NaGaSeTe (P-6m2)

This crystal was derived from InGaSeTe (P-6m2; itself made from InSe by substitution) by replacing In by Na.

How was it computed?
We optimised the atoms and lattice with plane-wave PBE+D3(BJ) in GPAW, keeping the symmetry.

Computing times, on virtual CPUs of a shared server
Method | k-points | One run
PBE+D3(BJ) (GPAW) | 10×10×2 | 2.2 min on 2 CPUs
One run is the wall time to compute the 8-atom cell from scratch, at fixed geometry with those k-points, plus any analysis of its bands, orbitals and charges, which differs between methods.

A machine-learned potential finds that this structure, once disturbed, distorts and gains at least 112 meV per atom. Relaxed with PBE+D3(BJ) (VASP) in place of PBE+D3(BJ) (GPAW), this cell has proportions that differ by 2%, so its geometry is uncertain. The density of states is a broadened average over interpolated bands, and can be 20% or more from the value at the Fermi level itself.

Where are the atoms?
data_NaGaSeTe
_symmetry_space_group_name_H-M 'P-6m2'
_symmetry_Int_Tables_number 187
_cell_length_a 4.212
_cell_length_b 4.212
_cell_length_c 15.375
_cell_angle_alpha 90
_cell_angle_beta 90
_cell_angle_gamma 120
loop_
_atom_site_label
_atom_site_fract_x
_atom_site_fract_y
_atom_site_fract_z
Ga1 0 0 0.0811
Se1 0 0 0.3183
Na1 0.6667 0.3333 0.3929
Te1 0.3333 0.6667 0.1613

What does the calculation predict?
Property | PBE+D3(BJ)
Formation energy (eV/atom) | −0.165
Volume per atom (Å³) | 29.53
Density of states at E_F (states/eV per atom) | 1.08
Highest phonon at Γ (cm⁻¹) | 236

It has no band gap in PBE+D3(BJ), and the states at the Fermi level are mainly Se p.

What is known of its stability?
At 0 K, PBE+D3(BJ) finds it unstable, with imaginary vibration at the zone centre (down to 46i cm⁻¹).